Relaxed structures: K2CdAsH

One point defect at a time was put into K2CdAsH: H vacancy; Cd interstitial; O interstitial. The perfect cell has 30 atoms. Its lattice was held, and the atoms relaxed.

K2CdAsH (P21/m), relaxed in HSE06:
{"group": "P2_1/m", "cell": {"a": 7.367, "b": 4.551, "c": 8.11, "beta": 107.59}, "sites": [["As", "2e", 0.3633, 0.25, 0.6688], ["Cd", "2e", 0.4347, 0.25, 0.3373], ["H", "2e", 0.1791, 0.25, 0.1701], ["K", "2e", 0.1113, 0.75, 0.3707], ["K", "2e", 0.2675, 0.75, 0.9557]]}

A neutral H vacancy in K2CdAsH (P21/m), 30-atom cell, spin-polarized, relaxed in HSE06:
29
Lattice="7.3673 -4.5512 0.0076 -4.9081 0 -7.7359 7.3673 9.1025 0.0076" pbc="T T T"
K 0.361 1.182 -7.37
K 7.711 5.635 -7.369
K 0.386 5.7 -7.394
H 3.385 -3.41 -6.406
H 3.368 1.134 -6.401
H 3.354 5.688 -6.412
As -1.034 -1.144 -5.166
As 6.329 3.416 -5.169
Cd 4.834 -3.415 -5.103
As 6.344 -1.134 -5.143
Cd 4.826 1.139 -5.107
Cd 4.823 5.689 -5.118
K 2.363 -1.148 -4.91
K 9.74 3.417 -4.878
K 2.359 3.419 -4.847
K 0.111 1.08 -2.892
K 7.474 1.189 -2.898
K 7.457 5.696 -2.856
Cd 4.995 -1.142 -2.593
As 3.493 1.149 -2.557
Cd 4.994 3.424 -2.609
As 3.484 5.689 -2.558
As 10.845 5.676 -2.554
Cd 4.984 7.957 -2.605
H 6.46 3.431 -1.312
H 6.448 7.952 -1.303
K 2.126 -1.132 -0.344
K 9.494 -1.131 -0.329
K 9.425 3.4 -0.332

A neutral H vacancy in K2CdAsH (P21/m), 30-atom cell, spin-polarized, relaxed in PBEsol (doubtful: it relaxed to a cell whose proportions differ from the given one's by over 8%):
29
Lattice="7.2792 -4.499 0.0053 -4.8472 0 -7.5942 7.2792 8.998 0.0053" pbc="T T T"
K 0.381 5.635 -7.254
K 0.358 1.165 -7.233
K 7.619 5.574 -7.233
H 3.354 -3.363 -6.32
H 3.338 1.112 -6.315
H 3.324 5.624 -6.332
As -1.007 -1.131 -5.069
As 6.265 3.377 -5.072
Cd 4.774 -3.374 -5.023
As 6.286 -1.121 -5.046
Cd 4.766 1.123 -5.026
Cd 4.763 5.625 -5.041
K 2.344 -1.135 -4.829
K 2.348 3.38 -4.779
K 9.635 3.377 -4.808
K 0.095 1.073 -2.822
K 7.372 1.172 -2.83
K 7.355 5.628 -2.788
Cd 4.939 -1.128 -2.532
As 3.437 1.137 -2.513
Cd 4.938 3.385 -2.548
As 3.43 5.624 -2.517
As 10.703 5.609 -2.513
Cd 4.93 7.865 -2.546
H 6.375 3.388 -1.257
H 6.365 7.863 -1.249
K 2.099 -1.119 -0.343
K 9.384 -1.118 -0.327
K 9.315 3.361 -0.334

A neutral H vacancy in K2CdAsH (P21/m), 30-atom cell, spin-polarized, relaxed in r2SCAN:
29
Lattice="7.3201 -4.5463 0.0011 -4.87 0 -7.6702 7.3201 9.0927 0.0011" pbc="T T T"
K 0.374 1.182 -7.302
K 7.679 5.629 -7.306
K 0.399 5.693 -7.325
H 3.361 -3.398 -6.388
H 3.344 1.124 -6.383
H 3.332 5.683 -6.396
Cd 4.805 -3.407 -5.081
As -1.02 -1.142 -5.125
As 6.314 -1.133 -5.11
Cd 4.797 1.132 -5.084
As 6.293 3.411 -5.134
Cd 4.795 5.684 -5.1
K 2.367 -1.147 -4.864
K 9.695 3.414 -4.865
K 2.365 3.414 -4.832
K 0.099 1.079 -2.858
K 7.417 1.19 -2.872
K 7.394 5.687 -2.822
Cd 4.961 3.419 -2.575
Cd 4.954 7.949 -2.571
Cd 4.99 -1.14 -2.531
As 3.467 1.146 -2.542
As 3.46 5.684 -2.543
As 10.775 5.671 -2.545
H 6.424 3.423 -1.28
H 6.415 7.946 -1.27
K 2.1 -1.131 -0.353
K 9.422 -1.13 -0.342
K 9.355 3.398 -0.349

A neutral Cd interstitial in K2CdAsH (P21/m), 30-atom cell, relaxed in HSE06:
31
Lattice="7.3673 -4.5512 0.0076 -4.9081 0 -7.7359 7.3673 9.1025 0.0076" pbc="T T T"
K -0.009 0.797 -7.555
K 7.721 5.708 -7.481
K 0.364 6.001 -7.299
H 3.233 -3.452 -6.488
H 3.425 1.074 -6.539
H 3.176 5.747 -6.08
As -1.15 -1.195 -5.266
As 6.287 -1.22 -5.29
Cd 4.712 -3.47 -5.216
Cd 4.799 1.033 -5.232
K 2.243 3.256 -5.212
K 2.27 -1.16 -5.072
As 6.271 3.387 -5.126
Cd 4.716 5.649 -5.036
K 9.648 3.361 -4.736
K 7.489 5.78 -3.11
K 7.495 0.885 -2.99
K -0.025 1.126 -2.964
Cd 4.629 3.195 -2.893
Cd 4.867 -1.195 -2.757
As 3.216 0.958 -2.747
As 10.815 5.624 -2.657
Cd 4.994 7.932 -2.69
As 3.527 5.618 -2.423
H 6.304 -1.176 -1.426
H 6.394 8.074 -1.364
Cd 6.564 3.455 -0.931
H 7.522 5.088 -0.675
K 9.448 -1.173 -0.405
K 9.695 3.448 -0.352
K 9.125 7.631 -0.382

A neutral Cd interstitial in K2CdAsH (P21/m), 30-atom cell, relaxed in PBEsol (doubtful: it relaxed to a cell whose proportions differ from the given one's by over 8%):
31
Lattice="7.2792 -4.499 0.0053 -4.8472 0 -7.5942 7.2792 8.998 0.0053" pbc="T T T"
K -0.005 0.783 -7.41
K 7.62 5.631 -7.338
K 0.341 5.922 -7.169
H 3.388 1.106 -6.467
H 3.211 -3.425 -6.413
H 3.173 5.685 -6.023
As -1.112 -1.177 -5.159
As 6.224 -1.2 -5.211
Cd 4.732 1.034 -5.151
Cd 4.659 -3.43 -5.141
K 2.232 3.25 -5.116
K 2.258 -1.156 -5.001
As 6.221 3.353 -5.032
Cd 4.67 5.585 -4.957
K 9.55 3.322 -4.675
K 7.38 5.696 -3.021
K 7.384 0.894 -2.924
K -0.031 1.11 -2.901
Cd 4.589 3.164 -2.83
Cd 4.82 -1.183 -2.702
As 3.174 0.943 -2.706
As 10.673 5.562 -2.616
Cd 4.933 7.837 -2.628
As 3.458 5.555 -2.388
H 6.237 -1.165 -1.383
H 6.31 7.965 -1.31
Cd 6.464 3.389 -0.873
H 7.424 5.015 -0.609
K 9.327 -1.168 -0.417
K 9.023 7.552 -0.375
K 9.561 3.41 -0.341

A neutral Cd interstitial in K2CdAsH (P21/m), 30-atom cell, relaxed in r2SCAN:
31
Lattice="7.3201 -4.5463 0.0011 -4.87 0 -7.6702 7.3201 9.0927 0.0011" pbc="T T T"
K 0.028 0.81 -7.476
K 7.679 5.692 -7.415
K 0.372 5.976 -7.233
H 3.211 -3.461 -6.468
H 3.39 1.076 -6.51
H 3.153 5.75 -6.049
As 6.25 -1.215 -5.258
Cd 4.687 -3.468 -5.199
As -1.132 -1.193 -5.224
Cd 4.764 1.036 -5.208
K 2.246 3.268 -5.175
As 6.236 3.383 -5.092
K 2.274 -1.168 -5.046
Cd 4.688 5.644 -5.013
K 9.601 3.363 -4.723
K 7.44 5.772 -3.092
K 7.438 0.899 -2.968
K -0.04 1.122 -2.925
Cd 4.606 3.194 -2.854
Cd 4.845 -1.189 -2.719
As 3.195 0.957 -2.721
Cd 4.965 7.915 -2.659
As 10.754 5.62 -2.647
As 3.491 5.611 -2.409
H 6.286 -1.172 -1.392
H 6.354 8.049 -1.331
Cd 6.528 3.456 -0.926
H 7.482 5.085 -0.678
K 9.356 -1.182 -0.425
K 9.628 3.44 -0.361
K 9.067 7.627 -0.396

A neutral O interstitial in K2CdAsH (P21/m), 30-atom cell, relaxed in HSE06:
31
Lattice="7.3673 -4.5512 0.0076 -4.9081 0 -7.7359 7.3673 9.1025 0.0076" pbc="T T T"
K 0.465 1.078 -7.374
K 0.389 5.731 -7.404
K 7.786 5.698 -7.409
H 3.387 -3.447 -6.407
H 3.351 0.967 -6.368
H 3.415 5.902 -6.399
K 2.283 3.478 -5.588
As -0.95 -1.125 -5.159
As 6.357 -1.14 -5.162
Cd 4.814 1.065 -5.153
As 6.286 3.414 -5.187
Cd 4.863 5.78 -5.152
Cd 4.872 -3.425 -5.133
K 2.36 -1.226 -4.798
K 9.711 3.459 -4.84
Cd 4.527 3.413 -3.081
K 0.201 1.202 -2.933
K 7.401 1.271 -2.722
Cd 5.062 -1.17 -2.636
K 7.378 5.485 -2.628
As 3.465 5.749 -2.557
As 10.892 5.679 -2.555
Cd 5.081 7.991 -2.644
As 3.504 1.078 -2.492
H 6.493 -1.159 -1.306
H 6.475 7.952 -1.284
H 6.037 3.386 -1.009
O 6.914 3.46 -0.621
K 9.487 3.428 -0.403
K 2.091 -1.142 -0.34
K 9.46 -1.149 -0.34

A neutral O interstitial in K2CdAsH (P21/m), 30-atom cell, relaxed in PBEsol (doubtful: it relaxed to a cell whose proportions differ from the given one's by over 8%):
31
Lattice="7.2792 -4.499 0.0053 -4.8472 0 -7.5942 7.2792 8.998 0.0053" pbc="T T T"
K 0.389 5.646 -7.263
K 7.692 5.632 -7.269
K 0.457 1.09 -7.236
H 3.358 -3.405 -6.328
H 3.327 0.979 -6.291
H 3.386 5.808 -6.316
K 2.262 3.432 -5.454
Cd 4.811 -3.386 -5.054
As -0.927 -1.115 -5.062
As 6.292 -1.124 -5.063
Cd 4.758 1.066 -5.07
As 6.248 3.375 -5.093
Cd 4.805 5.702 -5.069
K 9.617 3.416 -4.779
K 2.352 -1.205 -4.741
Cd 4.503 3.375 -3.012
K 0.172 1.177 -2.852
K 7.302 1.26 -2.654
Cd 5.002 -1.153 -2.572
K 7.291 5.431 -2.577
Cd 5.02 7.893 -2.58
As 3.442 1.065 -2.457
As 10.748 5.612 -2.516
As 3.408 5.684 -2.514
H 6.404 -1.141 -1.248
H 6.392 7.859 -1.231
H 5.939 3.353 -1.04
O 6.812 3.409 -0.598
K 9.365 3.387 -0.386
K 2.075 -1.131 -0.338
K 9.348 -1.133 -0.345

A neutral O interstitial in K2CdAsH (P21/m), 30-atom cell, relaxed in r2SCAN:
31
Lattice="7.3201 -4.5463 0.0011 -4.87 0 -7.6702 7.3201 9.0927 0.0011" pbc="T T T"
K 0.478 1.098 -7.309
K 0.419 5.709 -7.33
K 7.753 5.692 -7.341
H 3.368 -3.438 -6.392
H 3.348 0.986 -6.361
H 3.398 5.869 -6.385
K 2.286 3.462 -5.521
As 6.274 3.411 -5.154
Cd 4.842 -3.421 -5.112
As -0.94 -1.126 -5.115
As 6.326 -1.139 -5.123
Cd 4.799 1.072 -5.135
Cd 4.838 5.764 -5.131
K 2.369 -1.213 -4.79
K 9.671 3.45 -4.83
Cd 4.522 3.411 -3.048
K 0.171 1.189 -2.878
K 7.339 1.281 -2.673
Cd 5.03 -1.164 -2.602
K 7.328 5.485 -2.604
Cd 5.046 7.977 -2.608
As 3.471 1.082 -2.489
As 3.44 5.738 -2.54
As 10.818 5.673 -2.545
H 6.45 -1.15 -1.269
H 6.44 7.944 -1.252
H 5.963 3.389 -1.015
O 6.847 3.436 -0.627
K 2.075 -1.14 -0.351
K 9.39 -1.145 -0.361
K 9.413 3.421 -0.4
